Relaxed structures: NbWO4

Biaxial strain was applied to NbWO4 in the (001) plane. Positive strain is tensile. Indices refer to the conventional cell of the ordered crystal (Cmmm). On the tetragonal axes of the simpler crystal in which Nb and W aren't told apart, (001) is of the type {001}. The atoms and the rest of the lattice relaxed, so that the only stress is the imposed one.

NbWO4 (Cmmm), +1% biaxial strain in the (001) plane, relaxed in PBE:
{"group": "Cmmm", "cell": {"a": 7.107, "b": 7.166, "c": 2.774}, "sites": [["Nb", "2a", 0, 0, 0], ["O", "4h", 0.2216, 0, 0.5], ["O", "4i", 0, 0.289, 0], ["W", "2c", 0, 0.5, 0.5]]}

NbWO4 (Cmmm), +2% biaxial strain in the (001) plane, relaxed in PBE:
{"group": "Cmmm", "cell": {"a": 7.177, "b": 7.237, "c": 2.757}, "sites": [["Nb", "2a", 0, 0, 0], ["O", "4h", 0.2222, 0, 0.5], ["O", "4i", 0, 0.2892, 0], ["W", "2c", 0, 0.5, 0.5]]}

NbWO4 (Cmmm), +3% biaxial strain in the (001) plane, relaxed in PBE:
{"group": "Cmmm", "cell": {"a": 7.247, "b": 7.308, "c": 2.742}, "sites": [["Nb", "2a", 0, 0, 0], ["O", "4h", 0.2226, 0, 0.5], ["O", "4i", 0, 0.2896, 0], ["W", "2c", 0, 0.5, 0.5]]}

NbWO4 (Cmmm), +3% biaxial strain in the (001) plane, other dimensions held, relaxed in PBE:
{"group": "Cmmm", "cell": {"a": 7.247, "b": 7.308, "c": 2.794}, "sites": [["Nb", "2a", 0, 0, 0], ["O", "4h", 0.2216, 0, 0.5], ["O", "4i", 0, 0.2911, 0], ["W", "2c", 0, 0.5, 0.5]]}
